Relaxed structures: FeS2

In FeS2, one Fe atom in 8 was replaced by Mn, Co or Rh. All runs used one cell of 24 atoms, in which the atoms and the lattice relaxed.

FeS2 (Pnnm), relaxed in r2SCAN+rVV10:
{"group": "Pnnm", "cell": {"a": 4.418, "b": 5.386, "c": 3.368}, "sites": [["Fe", "2a", 0, 0, 0], ["S", "4g", 0.2011, 0.6225, 0]]}

Co substituting for Fe in FeS2 (Pnnm), 1 in 8, spin-polarized, relaxed in PBEsol:
{"group": "C2/m", "cell": {"a": 8.766, "b": 13.407, "c": 6.904, "beta": 129.35}, "sites": [["Co", "2a", 0, 0, 0], ["Fe", "2b", 0, 0.5, 0], ["Fe", "4g", 0, 0.2504, 0], ["Fe", "4h", 0, 0.1248, 0.5], ["Fe", "4h", 0, 0.3747, 0.5], ["S", "4i", 0.0838, 0, 0.3764], ["S", "4i", 0.0838, 0.5, 0.3749], ["S", "8j", 0.0836, 0.2499, 0.3744], ["S", "8j", 0.2088, 0.3748, 0.1253], ["S", "8j", 0.2109, 0.1264, 0.1267]]}

Rh substituting for Fe in FeS2 (Pnnm), 1 in 8, relaxed in PBEsol:
{"group": "C2/m", "cell": {"a": 8.803, "b": 13.523, "c": 6.949, "beta": 129.28}, "sites": [["Fe", "2b", 0, 0.5, 0], ["Fe", "4g", 0, 0.2519, 0], ["Fe", "4h", 0, 0.1262, 0.5], ["Fe", "4h", 0, 0.3746, 0.5], ["Rh", "2a", 0, 0, 0], ["S", "4i", 0.199, 0.5, 0.6108], ["S", "4i", 0.2082, 0, 0.6273], ["S", "8j", 0.082, 0.375, 0.8737], ["S", "8j", 0.0864, 0.1309, 0.8711], ["S", "8j", 0.2093, 0.2502, 0.6259]]}

Rh substituting for Fe in FeS2 (Pnnm), 1 in 8, relaxed in r2SCAN+rVV10:
{"group": "C2/m", "cell": {"a": 8.903, "b": 13.605, "c": 7.021, "beta": 129.35}, "sites": [["Fe", "2b", 0, 0.5, 0], ["Fe", "4g", 0, 0.2519, 0], ["Fe", "4h", 0, 0.1261, 0.5], ["Fe", "4h", 0, 0.3749, 0.5], ["Rh", "2a", 0, 0, 0], ["S", "4i", 0.2011, 0.5, 0.6096], ["S", "4i", 0.2099, 0, 0.6242], ["S", "8j", 0.0864, 0.3749, 0.8769], ["S", "8j", 0.0904, 0.1303, 0.874], ["S", "8j", 0.2105, 0.2502, 0.6231]]}
